Relaxed structures: Pb2HfSnO6

The Sn and Hf atoms of Pb2HfSnO6 were arranged in different patterns on the sites that they share. All patterns used one cell of 20 atoms with 4 of these sites, and the atoms and the lattice relaxed.

Pb2HfSnO6 (I4mm), relaxed in r2SCAN (VASP):
{"group": "I4mm", "cell": {"a": 5.807, "c": 8.265}, "sites": [["Hf", "2a", 0, 0, 0.2792], ["O", "2a", 0, 0, 0.0374], ["O", "2a", 0, 0, 0.5379], ["O", "8c", 0.2496, 0.2496, 0.804], ["Pb", "4b", 0, 0.5, 0.4963], ["Sn", "2a", 0, 0, 0.781]]}

Pb2HfSnO6 (I4mm), relaxed in rev-vdW-DF2 (CP2K):
{"group": "I4mm", "cell": {"a": 5.85, "c": 8.33}, "sites": [["Hf", "2a", 0, 0, 0.2794], ["O", "2a", 0, 0, 0.0395], ["O", "2a", 0, 0, 0.5357], ["O", "8c", 0.2489, 0.2489, 0.3023], ["Pb", "4b", 0, 0.5, 0.0004], ["Sn", "2a", 0, 0, 0.7797]]}

Pb2HfSnO6 (P4mm), P4mm order with 67% unlike pairs, relaxed in r2SCAN (VASP):
{"group": "P4mm", "cell": {"a": 5.791, "c": 4.156}, "sites": [["Hf", "1a", 0, 0, 0.5534], ["O", "1a", 0, 0, 0.0751], ["O", "1b", 0.5, 0.5, 0.0768], ["O", "4d", 0.2505, 0.2505, 0.608], ["Pb", "2c", 0, 0.5, 0.9936], ["Sn", "1b", 0.5, 0.5, 0.5636]]}

Pb2HfSnO6 (P4mm), P4mm order with 67% unlike pairs, relaxed in PBEsol (VASP):
{"group": "P4mm", "cell": {"a": 5.775, "c": 4.153}, "sites": [["Hf", "1a", 0, 0, 0.5525], ["O", "1a", 0, 0, 0.0738], ["O", "1b", 0.5, 0.5, 0.0764], ["O", "4d", 0.2502, 0.2502, 0.6091], ["Pb", "2c", 0, 0.5, 0.993], ["Sn", "1b", 0.5, 0.5, 0.5629]]}

Pb2HfSnO6 (P4mm), P4mm order with 67% unlike pairs, relaxed in rev-vdW-DF2 (CP2K):
{"group": "P4mm", "cell": {"a": 5.83, "c": 4.197}, "sites": [["Hf", "1a", 0, 0, 0.5525], ["O", "1a", 0, 0, 0.0776], ["O", "1b", 0.5, 0.5, 0.0748], ["O", "4d", 0.2488, 0.2488, 0.6052], ["Pb", "2c", 0, 0.5, 0.0012], ["Sn", "1b", 0.5, 0.5, 0.5597]]}

Pb2HfSnO6 (P4mm), P4mm order with 33% unlike pairs, relaxed in r2SCAN (VASP):
{"group": "P4mm", "cell": {"a": 4.114, "c": 8.248}, "sites": [["Hf", "1b", 0.5, 0.5, 0.7221], ["O", "1b", 0.5, 0.5, 0.4614], ["O", "1b", 0.5, 0.5, 0.9644], ["O", "2c", 0, 0.5, 0.1926], ["O", "2c", 0, 0.5, 0.6968], ["Pb", "1a", 0, 0, 0.0059], ["Pb", "1a", 0, 0, 0.5041], ["Sn", "1b", 0.5, 0.5, 0.2193]]}

Pb2HfSnO6 (P4mm), P4mm order with 33% unlike pairs, relaxed in PBEsol (VASP):
{"group": "P4mm", "cell": {"a": 4.105, "c": 8.238}, "sites": [["Hf", "1b", 0.5, 0.5, 0.7228], ["O", "1b", 0.5, 0.5, 0.4625], ["O", "1b", 0.5, 0.5, 0.9645], ["O", "2c", 0, 0.5, 0.1907], ["O", "2c", 0, 0.5, 0.6966], ["Pb", "1a", 0, 0, 0.0059], ["Pb", "1a", 0, 0, 0.5057], ["Sn", "1b", 0.5, 0.5, 0.2202]]}

Pb2HfSnO6 (P4mm), P4mm order with 33% unlike pairs, relaxed in rev-vdW-DF2 (CP2K):
{"group": "P4mm", "cell": {"a": 4.144, "c": 8.335}, "sites": [["Hf", "1b", 0.5, 0.5, 0.724], ["O", "1b", 0.5, 0.5, 0.4648], ["O", "1b", 0.5, 0.5, 0.9616], ["O", "2c", 0, 0.5, 0.1891], ["O", "2c", 0, 0.5, 0.6997], ["Pb", "1a", 0, 0, 0.0001], ["Pb", "1a", 0, 0, 0.5059], ["Sn", "1b", 0.5, 0.5, 0.2221]]}
